Relaxed structures: MoSeTe

Biaxial strain was applied to MoSeTe in the (0001) plane. Positive strain is tensile. The atoms and the rest of the lattice relaxed, so that the only stress is the imposed one.

MoSeTe (P3m1), -1.5% biaxial strain in the (0001) plane, relaxed in PBE+D3(BJ) (VASP):
{"group": "P3m1", "cell": {"a": 3.334, "c": 26.602}, "sites": [["Mo", "1a", 0, 0, 0.0032], ["Mo", "1a", 0, 0, 0.4895], ["Mo", "1b", "1/3", "2/3", 0.253], ["Mo", "1b", "1/3", "2/3", 0.7543], ["Se", "1a", 0, 0, 0.1907], ["Se", "1a", 0, 0, 0.3152], ["Se", "1a", 0, 0, 0.816], ["Se", "1b", "1/3", "2/3", 0.4278], ["Te", "1a", 0, 0, 0.683], ["Te", "1b", "1/3", "2/3", 0.074], ["Te", "1b", "1/3", "2/3", 0.5608], ["Te", "1b", "1/3", "2/3", 0.9324]]}

MoSeTe (P3m1), -0.75% biaxial strain in the (0001) plane, relaxed in PBE+D3(BJ) (VASP):
{"group": "P3m1", "cell": {"a": 3.36, "c": 26.515}, "sites": [["Mo", "1a", 0, 0, 0.0032], ["Mo", "1a", 0, 0, 0.4896], ["Mo", "1b", "1/3", "2/3", 0.253], ["Mo", "1b", "1/3", "2/3", 0.7543], ["Se", "1a", 0, 0, 0.1908], ["Se", "1a", 0, 0, 0.3151], ["Se", "1a", 0, 0, 0.8159], ["Se", "1b", "1/3", "2/3", 0.428], ["Te", "1a", 0, 0, 0.6832], ["Te", "1b", "1/3", "2/3", 0.0738], ["Te", "1b", "1/3", "2/3", 0.5607], ["Te", "1b", "1/3", "2/3", 0.9325]]}

MoSeTe (P3m1), +0.75% biaxial strain in the (0001) plane, relaxed in PBE+D3(BJ) (VASP):
{"group": "P3m1", "cell": {"a": 3.41, "c": 26.345}, "sites": [["Mo", "1a", 0, 0, 0.0032], ["Mo", "1a", 0, 0, 0.4896], ["Mo", "1b", "1/3", "2/3", 0.2529], ["Mo", "1b", "1/3", "2/3", 0.7543], ["Se", "1a", 0, 0, 0.1909], ["Se", "1a", 0, 0, 0.3148], ["Se", "1a", 0, 0, 0.8157], ["Se", "1b", "1/3", "2/3", 0.4283], ["Te", "1a", 0, 0, 0.6836], ["Te", "1b", "1/3", "2/3", 0.0734], ["Te", "1b", "1/3", "2/3", 0.5604], ["Te", "1b", "1/3", "2/3", 0.9329]]}

MoSeTe (P3m1), +1.5% biaxial strain in the (0001) plane, relaxed in PBE+D3(BJ) (VASP):
{"group": "P3m1", "cell": {"a": 3.436, "c": 26.261}, "sites": [["Mo", "1a", 0, 0, 0.0032], ["Mo", "1a", 0, 0, 0.4896], ["Mo", "1b", "1/3", "2/3", 0.2529], ["Mo", "1b", "1/3", "2/3", 0.7543], ["Se", "1a", 0, 0, 0.191], ["Se", "1a", 0, 0, 0.3147], ["Se", "1a", 0, 0, 0.8155], ["Se", "1b", "1/3", "2/3", 0.4285], ["Te", "1a", 0, 0, 0.6837], ["Te", "1b", "1/3", "2/3", 0.0733], ["Te", "1b", "1/3", "2/3", 0.5602], ["Te", "1b", "1/3", "2/3", 0.933]]}

MoSeTe (P3m1), +1.5% biaxial strain in the (0001) plane, other dimensions held, relaxed in PBE+D3(BJ) (VASP):
{"group": "P3m1", "cell": {"a": 3.436, "c": 26.43}, "sites": [["Mo", "1a", 0, 0, 0.0031], ["Mo", "1a", 0, 0, 0.4897], ["Mo", "1b", "1/3", "2/3", 0.253], ["Mo", "1b", "1/3", "2/3", 0.7542], ["Se", "1a", 0, 0, 0.1914], ["Se", "1a", 0, 0, 0.3144], ["Se", "1a", 0, 0, 0.8151], ["Se", "1b", "1/3", "2/3", 0.4289], ["Te", "1a", 0, 0, 0.6841], ["Te", "1b", "1/3", "2/3", 0.0728], ["Te", "1b", "1/3", "2/3", 0.5599], ["Te", "1b", "1/3", "2/3", 0.9334]]}
